Relaxed structures: TiNbMoCu

Biaxial strain was applied to TiNbMoCu in the (001) plane. Positive strain is tensile. Indices refer to the conventional cell of the ordered crystal (Pmmm). On the tetragonal axes of the simpler crystal in which Nb and Ti aren't told apart, (001) is of the type {100}. The atoms and the rest of the lattice relaxed, so that the only stress is the imposed one.

TiNbMoCu (Pmmm), relaxed in r2SCAN (VASP):
{"group": "Pmmm", "cell": {"a": 3.234, "b": 5.966, "c": 12.858}, "sites": [["Cu", "1f", 0.5, 0.5, 0], ["Cu", "1h", 0.5, 0.5, 0.5], ["Cu", "2t", 0.5, 0.5, 0.2589], ["Mo", "1b", 0.5, 0, 0], ["Mo", "1d", 0.5, 0, 0.5], ["Mo", "2s", 0.5, 0, 0.2523], ["Nb", "4u", 0, 0.2522, 0.1281], ["Ti", "4u", 0, 0.2443, 0.3782]]}

TiNbMoCu (Pmmm), relaxed in PBEsol (VASP):
{"group": "Pmmm", "cell": {"a": 3.21, "b": 5.902, "c": 12.764}, "sites": [["Cu", "1f", 0.5, 0.5, 0], ["Cu", "1h", 0.5, 0.5, 0.5], ["Cu", "2t", 0.5, 0.5, 0.2595], ["Mo", "1b", 0.5, 0, 0], ["Mo", "1d", 0.5, 0, 0.5], ["Mo", "2s", 0.5, 0, 0.2532], ["Nb", "4u", 0, 0.2528, 0.1283], ["Ti", "4u", 0, 0.2441, 0.3782]]}

TiNbMoCu (Pmmm), relaxed in vdW-DF2 (VASP):
{"group": "Pmmm", "cell": {"a": 3.311, "b": 6.126, "c": 13.174}, "sites": [["Cu", "1f", 0.5, 0.5, 0], ["Cu", "1h", 0.5, 0.5, 0.5], ["Cu", "2t", 0.5, 0.5, 0.2599], ["Mo", "1b", 0.5, 0, 0], ["Mo", "1d", 0.5, 0, 0.5], ["Mo", "2s", 0.5, 0, 0.2531], ["Nb", "4u", 0, 0.2516, 0.1283], ["Ti", "4u", 0, 0.2416, 0.3782]]}

TiNbMoCu (Pmmm), +0.5% biaxial strain in the (001) plane, relaxed in r2SCAN (VASP):
{"group": "Pmmm", "cell": {"a": 3.25, "b": 5.996, "c": 12.798}, "sites": [["Cu", "1f", 0.5, 0.5, 0], ["Cu", "1h", 0.5, 0.5, 0.5], ["Cu", "2t", 0.5, 0.5, 0.2586], ["Mo", "1b", 0.5, 0, 0], ["Mo", "1d", 0.5, 0, 0.5], ["Mo", "2s", 0.5, 0, 0.2523], ["Nb", "4u", 0, 0.2517, 0.1281], ["Ti", "4u", 0, 0.2441, 0.3782]]}

TiNbMoCu (Pmmm), +0.5% biaxial strain in the (001) plane, relaxed in PBEsol (VASP):
{"group": "Pmmm", "cell": {"a": 3.226, "b": 5.932, "c": 12.703}, "sites": [["Cu", "1f", 0.5, 0.5, 0], ["Cu", "1h", 0.5, 0.5, 0.5], ["Cu", "2t", 0.5, 0.5, 0.2592], ["Mo", "1b", 0.5, 0, 0], ["Mo", "1d", 0.5, 0, 0.5], ["Mo", "2s", 0.5, 0, 0.2531], ["Nb", "4u", 0, 0.2523, 0.1282], ["Ti", "4u", 0, 0.2438, 0.3782]]}

TiNbMoCu (Pmmm), +0.5% biaxial strain in the (001) plane, relaxed in vdW-DF2 (VASP):
{"group": "Pmmm", "cell": {"a": 3.327, "b": 6.157, "c": 13.112}, "sites": [["Cu", "1f", 0.5, 0.5, 0], ["Cu", "1h", 0.5, 0.5, 0.5], ["Cu", "2t", 0.5, 0.5, 0.2595], ["Mo", "1b", 0.5, 0, 0], ["Mo", "1d", 0.5, 0, 0.5], ["Mo", "2s", 0.5, 0, 0.253], ["Nb", "4u", 0, 0.251, 0.1282], ["Ti", "4u", 0, 0.2413, 0.3782]]}

TiNbMoCu (Pmmm), +1% biaxial strain in the (001) plane, relaxed in r2SCAN (VASP):
{"group": "Pmmm", "cell": {"a": 3.266, "b": 6.026, "c": 12.738}, "sites": [["Cu", "1f", 0.5, 0.5, 0], ["Cu", "1h", 0.5, 0.5, 0.5], ["Cu", "2t", 0.5, 0.5, 0.2586], ["Mo", "1b", 0.5, 0, 0], ["Mo", "1d", 0.5, 0, 0.5], ["Mo", "2s", 0.5, 0, 0.2523], ["Nb", "4u", 0, 0.2512, 0.1281], ["Ti", "4u", 0, 0.2438, 0.3782]]}

TiNbMoCu (Pmmm), +1% biaxial strain in the (001) plane, relaxed in PBEsol (VASP):
{"group": "Pmmm", "cell": {"a": 3.243, "b": 5.961, "c": 12.644}, "sites": [["Cu", "1f", 0.5, 0.5, 0], ["Cu", "1h", 0.5, 0.5, 0.5], ["Cu", "2t", 0.5, 0.5, 0.2588], ["Mo", "1b", 0.5, 0, 0], ["Mo", "1d", 0.5, 0, 0.5], ["Mo", "2s", 0.5, 0, 0.2531], ["Nb", "4u", 0, 0.2518, 0.1281], ["Ti", "4u", 0, 0.2436, 0.3781]]}

TiNbMoCu (Pmmm), +1% biaxial strain in the (001) plane, relaxed in vdW-DF2 (VASP):
{"group": "Pmmm", "cell": {"a": 3.343, "b": 6.188, "c": 13.051}, "sites": [["Cu", "1f", 0.5, 0.5, 0], ["Cu", "1h", 0.5, 0.5, 0.5], ["Cu", "2t", 0.5, 0.5, 0.259], ["Mo", "1b", 0.5, 0, 0], ["Mo", "1d", 0.5, 0, 0.5], ["Mo", "2s", 0.5, 0, 0.253], ["Nb", "4u", 0, 0.2504, 0.1281], ["Ti", "4u", 0, 0.2409, 0.3782]]}

TiNbMoCu (Pmmm), +1.5% biaxial strain in the (001) plane, relaxed in r2SCAN (VASP):
{"group": "Pmmm", "cell": {"a": 3.282, "b": 6.056, "c": 12.68}, "sites": [["Cu", "1f", 0.5, 0.5, 0], ["Cu", "1h", 0.5, 0.5, 0.5], ["Cu", "2t", 0.5, 0.5, 0.2582], ["Mo", "1b", 0.5, 0, 0], ["Mo", "1d", 0.5, 0, 0.5], ["Mo", "2s", 0.5, 0, 0.2523], ["Nb", "4u", 0, 0.2507, 0.128], ["Ti", "4u", 0, 0.2436, 0.3782]]}

TiNbMoCu (Pmmm), +1.5% biaxial strain in the (001) plane, relaxed in PBEsol (VASP):
{"group": "Pmmm", "cell": {"a": 3.259, "b": 5.991, "c": 12.585}, "sites": [["Cu", "1f", 0.5, 0.5, 0], ["Cu", "1h", 0.5, 0.5, 0.5], ["Cu", "2t", 0.5, 0.5, 0.2585], ["Mo", "1b", 0.5, 0, 0], ["Mo", "1d", 0.5, 0, 0.5], ["Mo", "2s", 0.5, 0, 0.253], ["Nb", "4u", 0, 0.2513, 0.128], ["Ti", "4u", 0, 0.2434, 0.3781]]}

TiNbMoCu (Pmmm), +1.5% biaxial strain in the (001) plane, relaxed in vdW-DF2 (VASP):
{"group": "Pmmm", "cell": {"a": 3.36, "b": 6.218, "c": 12.99}, "sites": [["Cu", "1f", 0.5, 0.5, 0], ["Cu", "1h", 0.5, 0.5, 0.5], ["Cu", "2t", 0.5, 0.5, 0.2586], ["Mo", "1b", 0.5, 0, 0], ["Mo", "1d", 0.5, 0, 0.5], ["Mo", "2s", 0.5, 0, 0.253], ["Nb", "4u", 0, 0.2499, 0.128], ["Ti", "4u", 0, 0.2406, 0.3782]]}

TiNbMoCu (Pmmm), +1.5% biaxial strain in the (001) plane, other dimensions held, relaxed in r2SCAN (VASP):
{"group": "Pmmm", "cell": {"a": 3.282, "b": 6.056, "c": 12.859}, "sites": [["Cu", "1f", 0.5, 0.5, 0], ["Cu", "1h", 0.5, 0.5, 0.5], ["Cu", "2t", 0.5, 0.5, 0.2577], ["Mo", "1b", 0.5, 0, 0], ["Mo", "1d", 0.5, 0, 0.5], ["Mo", "2s", 0.5, 0, 0.2518], ["Nb", "4u", 0, 0.2504, 0.1279], ["Ti", "4u", 0, 0.2429, 0.3781]]}

TiNbMoCu (Pmmm), +1.5% biaxial strain in the (001) plane, other dimensions held, relaxed in PBEsol (VASP):
{"group": "Pmmm", "cell": {"a": 3.259, "b": 5.991, "c": 12.764}, "sites": [["Cu", "1f", 0.5, 0.5, 0], ["Cu", "1h", 0.5, 0.5, 0.5], ["Cu", "2t", 0.5, 0.5, 0.258], ["Mo", "1b", 0.5, 0, 0], ["Mo", "1d", 0.5, 0, 0.5], ["Mo", "2s", 0.5, 0, 0.2526], ["Nb", "4u", 0, 0.251, 0.1279], ["Ti", "4u", 0, 0.2426, 0.378]]}

TiNbMoCu (Pmmm), +1.5% biaxial strain in the (001) plane, other dimensions held, relaxed in vdW-DF2 (VASP):
{"group": "Pmmm", "cell": {"a": 3.36, "b": 6.218, "c": 13.173}, "sites": [["Cu", "1f", 0.5, 0.5, 0], ["Cu", "1h", 0.5, 0.5, 0.5], ["Cu", "2t", 0.5, 0.5, 0.2582], ["Mo", "1b", 0.5, 0, 0], ["Mo", "1d", 0.5, 0, 0.5], ["Mo", "2s", 0.5, 0, 0.2526], ["Nb", "4u", 0, 0.2496, 0.1279], ["Ti", "4u", 0, 0.2397, 0.378]]}
